Relaxed structures: Li4Au2PbSn

In Li4Au2PbSn, every Pb atom was replaced by Si, Cd or In. Each began in the structure of Li4Au2PbSn, and the atoms and the lattice relaxed within its symmetry.

Li4Au2PbSn (R3m), relaxed in PBEsol (Quantum ESPRESSO):
{"group": "R3m", "cell": {"a": 4.604, "c": 22.622}, "sites": [["Au", "3a", 0, 0, 0.1286], ["Au", "3a", 0, 0, 0.6208], ["Li", "3a", 0, 0, 0.2495], ["Li", "3a", 0, 0, 0.3751], ["Li", "3a", 0, 0, 0.7512], ["Li", "3a", 0, 0, 0.875], ["Pb", "3a", 0, 0, 0.0009], ["Sn", "3a", 0, 0, 0.4988]]}
